Relaxed structures: Y3Sc2InN6

One point defect at a time was put into Y3Sc2InN6: N vacancy (site 4 of 6); In-on-Y antisite (site 3 of 3); N interstitial. The perfect cell has 24 atoms. Its lattice was held, and the atoms relaxed.

A neutral N vacancy (site 4 of 6) in Y3Sc2InN6 (Pmm2), 24-atom cell, relaxed in PBEsol (VASP):
23
Lattice="-3.3281 4.7359 0 -3.3281 -4.7359 0 3.3281 0 9.9133" pbc="T T T"
In -3.328 -4.672 0.036
In -3.328 -0.064 0.036
N -3.328 2.368 0.127
N -4.992 0 1.627
N -1.664 0 1.627
Sc -1.566 -2.368 1.736
Sc -1.762 2.368 1.736
N -3.328 -2.368 3.242
N -3.328 2.368 3.247
Y -3.328 -0.033 3.272
Y 0 0.033 3.272
Sc -1.66 -2.368 4.935
N -4.992 0 4.933
N -1.664 0 4.933
Sc -1.668 2.368 4.935
N 0 -2.368 6.532
Y -3.328 0.012 6.576
Y 0 -0.012 6.576
N 0 2.368 6.559
Y -1.709 -2.368 8.264
N -1.664 0 8.279
N 1.664 0 8.279
Y -1.619 2.368 8.264

A neutral In-on-Y antisite (site 3 of 3) in Y3Sc2InN6 (Pmm2), 24-atom cell, relaxed in PBEsol (VASP):
24
Lattice="-3.3281 4.7359 0 -3.3281 -4.7359 0 3.3281 0 9.9133" pbc="T T T"
N -3.34 -2.368 0.085
In -3.328 0 0.055
In 0 0 0.055
N -3.317 2.368 0.085
N -4.992 0.003 1.64
N -1.664 -0.003 1.64
Sc -1.664 2.368 1.609
Sc -1.664 -2.368 1.692
N -3.313 -2.368 3.255
Y -3.328 0 3.27
Y 0 0 3.27
N -3.343 2.368 3.255
Sc -1.664 -2.368 4.94
Sc -1.664 2.368 4.944
N -1.664 -4.721 4.958
N -1.664 -0.015 4.958
N 0.031 -2.368 6.471
N -0.031 2.368 6.471
Y -3.328 0 6.612
Y 0 0 6.612
In -1.664 -2.368 8.282
N -1.664 -0.014 8.314
N 1.664 0.014 8.314
Y -1.664 2.368 8.348

A neutral N interstitial in Y3Sc2InN6 (Pmm2), 24-atom cell, relaxed in PBEsol (VASP):
25
Lattice="-3.3281 4.7359 0 -3.3281 -4.7359 0 3.3281 0 9.9133" pbc="T T T"
In -6.536 -0.029 0.126
In -3.208 0.029 0.126
N -3.143 -2.368 0.241
N -3.221 2.368 0.233
Sc -1.586 -2.368 1.741
N -4.941 -0.028 1.707
N -1.613 0.028 1.707
Sc -1.588 2.368 1.767
N -3.336 -2.368 3.261
Y -3.306 -0.035 3.325
Y 0.022 0.035 3.325
N -3.356 2.368 3.32
Sc -1.839 2.368 4.861
N -1.671 -4.608 4.977
Sc -1.608 -2.368 4.955
N -1.671 -0.128 4.977
N -0.381 2.368 6.12
N 0.087 -2.368 6.587
Y -3.274 -0.012 6.655
Y 0.054 0.012 6.655
N 0.496 2.368 7.043
N -1.493 0.038 8.377
N 1.835 -0.038 8.377
Y -1.549 2.368 8.437
Y -1.431 -2.368 8.573
